Relaxed structures: KAuHgS2

One point defect at a time was put into KAuHgS2: S vacancy (site 1 of 2); K interstitial; Ar interstitial. The perfect cell has 30 atoms. Its lattice was held, and the atoms relaxed.

A neutral S vacancy (site 1 of 2) in KAuHgS2 (P-1), 30-atom cell, relaxed in PBEsol:
29
Lattice="-6.7057 5.4701 0.0165 1.8937 5.4672 -7.0585 -4.8093 -5.4695 -7.0452" pbc="T T T"
S -4.672 1.139 -13.625
S -1.925 1.062 -11.011
S -5.94 4.141 -10.389
Au -7.24 2.21 -10.289
S -5.456 -1.174 -10.212
Hg -8.28 0.073 -9.26
K -4.304 1.467 -8.822
Hg -7.574 5.368 -8.849
K -4.36 7.073 -8.827
K -4.412 -3.717 -8.697
Hg -0.95 5.539 -8.687
S -2.909 -1.059 -7.436
Au -8.069 2.707 -7.254
Au -8.117 -2.714 -7.059
S -2.961 4.636 -7.12
Au -1.504 2.864 -6.976
S -6.607 1.031 -6.688
S -6.73 6.594 -6.731
Hg -8.581 0.173 -5.399
K -5.187 9.372 -5.355
K -5.284 -1.553 -5.275
Hg -1.982 0.019 -5.286
K -5.365 3.68 -5.268
Hg -1.83 5.574 -5.019
S -3.891 1.104 -3.784
Au -2.373 -2.683 -3.509
Au -2.36 2.791 -3.422
S -7.609 4.506 -3.117
S -4.874 4.337 -0.539

A neutral Ar interstitial in KAuHgS2 (P-1), 30-atom cell, relaxed in PBEsol:
31
Lattice="-6.7057 5.4701 0.0165 1.8937 5.4672 -7.0585 -4.8093 -5.4695 -7.0452" pbc="T T T"
Au -7.156 2.547 -10.797
S -5.47 4.057 -10.447
S -8.284 6.239 -10.367
Au -0.594 2.832 -10.278
S -5.882 -1.242 -10.098
K -4.391 1.502 -9.08
Hg -1.913 5.158 -8.953
Hg -7.872 -0.106 -8.813
K -4.371 7.812 -8.792
Hg -6.596 5.212 -8.584
S -3.061 -0.739 -7.554
Au -8.209 3.075 -7.388
S -3.205 3.761 -7.308
S -9.585 -0.964 -7.141
S -0.491 6.082 -6.968
Au -1.62 8.067 -6.956
Au -1.409 2.381 -6.886
S -6.824 1.355 -6.82
S -6.247 6.544 -6.587
Ar -4.446 -3.646 -6.127
K -5.51 -1.031 -5.736
Hg -2.147 -0.068 -5.394
Hg -2.136 5.151 -5.3
K -5.499 3.801 -5.232
Hg -8.458 0.426 -5.108
K -5.28 9.403 -5.139
S -4.34 1.09 -3.853
S -3.984 6.419 -3.937
Au -2.682 2.64 -3.514
S -7.838 4.686 -3.284
K 0.296 1.558 -2.035
